Relaxed structures: Cu2ZnSnSe4

In Cu2ZnSnSe4, one Sn atom in 4 was replaced by Mn or Te. All runs used one cell of 32 atoms, in which the atoms and the lattice relaxed.

Cu2ZnSnSe4 (I-4), relaxed in N12 (VASP):
{"group": "I-4", "cell": {"a": 5.691, "c": 11.331}, "sites": [["Cu", "2a", 0, 0, 0], ["Cu", "2c", 0, 0.5, 0.25], ["Se", "8g", 0.2342, 0.2584, 0.1202], ["Sn", "2d", 0, 0.5, 0.75], ["Zn", "2b", 0, 0, 0.5]]}

Cu2ZnSnSe4 (I-4), relaxed in r2SCANh (our DFT code):
{"group": "I-4", "cell": {"a": 5.697, "c": 11.366}, "sites": [["Cu", "2a", 0, 0, 0], ["Cu", "2c", 0, 0.5, 0.25], ["Se", "8g", 0.2362, 0.2576, 0.1207], ["Sn", "2d", 0, 0.5, 0.75], ["Zn", "2b", 0, 0, 0.5]]}

Mn substituting for Sn in Cu2ZnSnSe4 (I-4), 1 in 4, spin-polarized, relaxed in r2SCAN (our DFT code):
{"group": "I-4", "cell": {"a": 8.033, "c": 22.584}, "sites": [["Cu", "4e", 0, 0, 0.2528], ["Cu", "4f", 0, 0.5, 0.0004], ["Cu", "8g", 0.2459, 0.7517, 0.3737], ["Mn", "2c", 0, 0.5, 0.25], ["Se", "8g", 0.0033, 0.2639, 0.5652], ["Se", "8g", 0.0035, 0.7641, 0.8149], ["Se", "8g", 0.0041, 0.2632, 0.0658], ["Se", "8g", 0.0055, 0.7544, 0.3121], ["Sn", "2a", 0, 0, 0], ["Sn", "2b", 0, 0, 0.5], ["Sn", "2d", 0, 0.5, 0.75], ["Zn", "8g", 0.2415, 0.2489, 0.3724]]}

Mn substituting for Sn in Cu2ZnSnSe4 (I-4), 1 in 4, spin-polarized, relaxed in PBEsol (our DFT code):
{"group": "I-4", "cell": {"a": 7.98, "c": 22.287}, "sites": [["Cu", "4e", 0, 0, 0.2524], ["Cu", "4f", 0, 0.5, 0.5015], ["Cu", "8g", 0.2444, 0.75, 0.373], ["Mn", "2c", 0, 0.5, 0.25], ["Se", "8g", 0.0042, 0.2642, 0.5672], ["Se", "8g", 0.0047, 0.7671, 0.8152], ["Se", "8g", 0.0053, 0.2677, 0.0657], ["Se", "8g", 0.0064, 0.7504, 0.3096], ["Sn", "2a", 0, 0, 0], ["Sn", "2b", 0, 0, 0.5], ["Sn", "2d", 0, 0.5, 0.75], ["Zn", "8g", 0.2412, 0.2512, 0.372]]}

Mn substituting for Sn in Cu2ZnSnSe4 (I-4), 1 in 4, spin-polarized, relaxed in N12 (VASP):
{"group": "I-4", "cell": {"a": 8.008, "c": 22.344}, "sites": [["Cu", "4e", 0, 0, 0.2524], ["Cu", "4f", 0, 0.5, 0.5018], ["Cu", "8g", 0.2428, 0.7495, 0.3725], ["Mn", "2c", 0, 0.5, 0.25], ["Se", "8g", 0.0036, 0.2602, 0.5671], ["Se", "8g", 0.0036, 0.7634, 0.8149], ["Se", "8g", 0.0042, 0.2648, 0.0651], ["Se", "8g", 0.0046, 0.7465, 0.3084], ["Sn", "2a", 0, 0, 0], ["Sn", "2b", 0, 0, 0.5], ["Sn", "2d", 0, 0.5, 0.75], ["Zn", "8g", 0.2413, 0.2517, 0.372]]}

Mn substituting for Sn in Cu2ZnSnSe4 (I-4), 1 in 4, spin-polarized, relaxed in r2SCAN+rVV10 (our DFT code):
{"group": "I-4", "cell": {"a": 7.995, "c": 22.472}, "sites": [["Cu", "4e", 0, 0, 0.2527], ["Cu", "4f", 0, 0.5, 0.0004], ["Cu", "8g", 0.2462, 0.7519, 0.3738], ["Mn", "2c", 0, 0.5, 0.25], ["Se", "8g", 0.0032, 0.2644, 0.5653], ["Se", "8g", 0.0036, 0.7647, 0.815], ["Se", "8g", 0.0043, 0.2638, 0.0659], ["Se", "8g", 0.006, 0.7545, 0.312], ["Sn", "2a", 0, 0, 0], ["Sn", "2b", 0, 0, 0.5], ["Sn", "2d", 0, 0.5, 0.75], ["Zn", "8g", 0.2415, 0.249, 0.3724]]}

Te substituting for Sn in Cu2ZnSnSe4 (I-4), 1 in 4, relaxed in r2SCAN (our DFT code):
{"group": "I-4", "cell": {"a": 8.101, "c": 22.786}, "sites": [["Cu", "4e", 0, 0, 0.2498], ["Cu", "4f", 0, 0.5, 0.0026], ["Cu", "8g", 0.2472, 0.2516, 0.6243], ["Se", "8g", 0.0028, 0.762, 0.8151], ["Se", "8g", 0.0033, 0.2607, 0.0659], ["Se", "8g", 0.0042, 0.2659, 0.5629], ["Se", "8g", 0.0051, 0.778, 0.3189], ["Sn", "2a", 0, 0, 0], ["Sn", "2b", 0, 0, 0.5], ["Sn", "2d", 0, 0.5, 0.75], ["Te", "2c", 0, 0.5, 0.25], ["Zn", "8g", 0.2463, 0.7495, 0.6242]]}

Te substituting for Sn in Cu2ZnSnSe4 (I-4), 1 in 4, relaxed in PBEsol (our DFT code):
{"group": "I-4", "cell": {"a": 8.043, "c": 22.627}, "sites": [["Cu", "4e", 0, 0, 0.2491], ["Cu", "4f", 0, 0.5, 0.0023], ["Cu", "8g", 0.2474, 0.2522, 0.6243], ["Se", "8g", 0.0038, 0.7648, 0.8157], ["Se", "8g", 0.0048, 0.2639, 0.0662], ["Se", "8g", 0.0051, 0.2683, 0.5636], ["Se", "8g", 0.0064, 0.78, 0.3187], ["Sn", "2a", 0, 0, 0], ["Sn", "2b", 0, 0, 0.5], ["Sn", "2d", 0, 0.5, 0.75], ["Te", "2c", 0, 0.5, 0.25], ["Zn", "8g", 0.2469, 0.75, 0.6243]]}

Te substituting for Sn in Cu2ZnSnSe4 (I-4), 1 in 4, relaxed in N12 (VASP):
{"group": "I-4", "cell": {"a": 8.074, "c": 22.72}, "sites": [["Cu", "4e", 0, 0, 0.2495], ["Cu", "4f", 0, 0.5, 0.0021], ["Cu", "8g", 0.2476, 0.7478, 0.8756], ["Se", "8g", 0.0023, 0.7613, 0.8151], ["Se", "8g", 0.0034, 0.2603, 0.0656], ["Se", "8g", 0.0042, 0.2645, 0.5632], ["Se", "8g", 0.0048, 0.7754, 0.3182], ["Sn", "2a", 0, 0, 0], ["Sn", "2b", 0, 0, 0.5], ["Sn", "2d", 0, 0.5, 0.75], ["Te", "2c", 0, 0.5, 0.25], ["Zn", "8g", 0.2468, 0.7496, 0.6241]]}

Te substituting for Sn in Cu2ZnSnSe4 (I-4), 1 in 4, relaxed in r2SCAN+rVV10 (our DFT code):
{"group": "I-4", "cell": {"a": 8.061, "c": 22.669}, "sites": [["Cu", "4e", 0, 0, 0.2494], ["Cu", "4f", 0, 0.5, 0.0028], ["Cu", "8g", 0.2471, 0.2519, 0.6243], ["Se", "8g", 0.0029, 0.7625, 0.8153], ["Se", "8g", 0.0035, 0.2611, 0.0661], ["Se", "8g", 0.0043, 0.2667, 0.5629], ["Se", "8g", 0.0054, 0.7788, 0.3189], ["Sn", "2a", 0, 0, 0], ["Sn", "2b", 0, 0, 0.5], ["Sn", "2d", 0, 0.5, 0.75], ["Te", "2c", 0, 0.5, 0.25], ["Zn", "8g", 0.2462, 0.7496, 0.6242]]}

Te substituting for Sn in Cu2ZnSnSe4 (I-4), 1 in 4, relaxed in r2SCANh (our DFT code):
{"group": "I-4", "cell": {"a": 8.087, "c": 22.804}, "sites": [["Cu", "4e", 0, 0, 0.2496], ["Cu", "4f", 0, 0.5, 0.0029], ["Cu", "8g", 0.247, 0.2517, 0.6243], ["Se", "8g", 0.0022, 0.7598, 0.8148], ["Se", "8g", 0.0026, 0.2583, 0.0656], ["Se", "8g", 0.0036, 0.264, 0.5625], ["Se", "8g", 0.0041, 0.776, 0.3186], ["Sn", "2a", 0, 0, 0], ["Sn", "2b", 0, 0, 0.5], ["Sn", "2d", 0, 0.5, 0.75], ["Te", "2c", 0, 0.5, 0.25], ["Zn", "8g", 0.2459, 0.749, 0.624]]}

Te substituting for Sn in Cu2ZnSnSe4 (I-4), 1 in 4, relaxed in HSE06 (our DFT code):
{"group": "I-4", "cell": {"a": 8.14, "c": 22.93}, "sites": [["Cu", "4e", 0, 0, 0.2493], ["Cu", "4f", 0, 0.5, 0.0026], ["Cu", "8g", 0.2477, 0.2518, 0.6243], ["Se", "8g", 0.0017, 0.2564, 0.0652], ["Se", "8g", 0.0018, 0.7577, 0.8146], ["Se", "8g", 0.0032, 0.773, 0.3179], ["Se", "8g", 0.0034, 0.2614, 0.5624], ["Sn", "2a", 0, 0, 0], ["Sn", "2b", 0, 0, 0.5], ["Sn", "2d", 0, 0.5, 0.75], ["Te", "2c", 0, 0.5, 0.25], ["Zn", "8g", 0.2459, 0.7488, 0.624]]}
